Crystal record: FeCo4Zn (C2/m)

This crystal was modelled from FeCo4Ga (C2/m) by replacing Ga by Zn.

PBEsol: plane-wave DFT (VASP), gave the structure
MACE-MPA-0: machine-learned potential, relaxed for itself
r2SCAN: meta-GGA DFT (VASP), at the PBEsol geometry

Computing times, on virtual CPUs of a shared AMD EPYC server
Method | k-points | One run
PBEsol (VASP) | 14×14×7 | not given
r2SCAN (VASP) | 14×14×7 | not given
MACE-MPA-0 | n/a | under 1 s on 1 CPU
PBEsol+DMFT (w2dynamics) | 14×8×14 | 11 min on 16 CPUs
One run is the wall time to compute the 6-atom cell from scratch, at fixed geometry with those k-points, plus any analysis of its bands, orbitals and charges, which differs between methods. DMFT's k-points and times are for primitive cells, which can have fewer atoms, and one run covers its bands and all the iterations of its loop.

The cell's proportions changed by 38% as it relaxed. The density of states is a broadened average over interpolated bands, and can be 20% or more from the value at the Fermi level itself. Bulk FeCo4Zn was computed with parallel spins. At its relaxed geometry under PBEsol, the lower of two antiparallel starts ends about 55 meV per magnetic atom higher, and no other order was tried.

The crystal is monoclinic, C2/m (No. 12), with a = 10.529 Å, b = 2.514 Å, c = 5.083 Å, β = 104.1°. Its sites are Fe 2a (0, 0, 0); Co 4i (0.3273, 0, 0.159), 4i (0.3272, 0, 0.668); Zn 2c (0, 0, 1/2).

Formation energy (eV/atom): PBEsol gives 0.008, MACE-MPA-0 gives 0.016
Spin moment per atom (μB): PBEsol gives 1.38, r2SCAN gives 1.57
Volume per atom (Å³): PBEsol gives 10.88, MACE-MPA-0 gives 11.62
Bulk modulus (GPa): MACE-MPA-0 gives 161
Density of states at E_F (states/eV per atom): PBEsol gives 0.84, r2SCAN gives 0.55

It has no band gap in PBEsol, and the states at the Fermi level are mainly Co d. Dynamical mean-field theory (PBEsol+DMFT in w2dynamics; U = 7.3 eV and J = 0.88 eV on Co d; U = 6.6 eV and J = 0.82 eV on Fe d) describes the paramagnet at 600 K. Such results depend on U and J. The paramagnet is a bad metal, in which d electrons of Fe scatter too strongly to form quasiparticles, so it has no mass enhancement. It has unscreened d moments of up to 2.0 μB.

At 0 K, MACE-MPA-0 finds no imaginary vibration in a supercell of 48 atoms.